Crystal record: La2AgCuGe4 (P-4m2)

This crystal was built from La2AgCuSb4 (P-4m2; itself made from LaAgSb2 by substitution) by replacing Sb by Ge.

Method
VASP relaxed the cell in PBE, with PBE PAW potentials (Cu, Ge_d, Ag, La), a 500 eV cutoff, Gaussian smearing of 0.1 eV. That geometry also served for LAK (VASP). A copy was also relaxed with the machine-learned potential MACE-MPA-0.

Computing times, on virtual CPUs of a shared server
Method | k-points | One run
PBE (VASP) | 8×8×3 | 3 min on 2 CPUs
LAK (VASP) | 8×8×3 | 18 min on 1 CPU
MACE-MPA-0 | n/a | under 1 s on 1 CPU
One run is the wall time to compute the 8-atom cell from scratch, at fixed geometry with those k-points, plus any analysis of its bands, orbitals and charges, which differs between methods.

A machine-learned potential finds that this structure, once disturbed, distorts and gains at least 170 meV per atom. The density of states is a broadened average over interpolated bands, and can be 20% or more from the value at the Fermi level itself.

Structure
{"space_group": "P-4m2 (No. 115)", "abc_angstrom": [4.202, 4.202, 10.266], "angles": [90, 90, 90], "sites": [["Cu", "1a", 0, 0, 0], ["Ag", "1b", 0.5, 0.5, 0], ["Ge", "2g", 0.5, 0, 0.1473], ["Ge", "1d", 0, 0, 0.5], ["Ge", "1c", 0.5, 0.5, 0.5], ["La", "2g", 0, 0.5, 0.2575]]}

Properties
Property | PBE | MACE-MPA-0 | LAK
Formation energy (eV/atom) | −0.381 | −0.431 | n/a
Volume per atom (Å³) | 22.66 | 22.83 | n/a
Density of states at E_F (states/eV per atom) | 0.78 | n/a | 0.65

It has no band gap in PBE, and the states at the Fermi level are mainly Ge p and La d. PBE in the program GPAW has no result, as it didn't converge within the allowed steps.

Stability
At 0 K, MACE-MPA-0 finds a vibration that is very soft or unstable.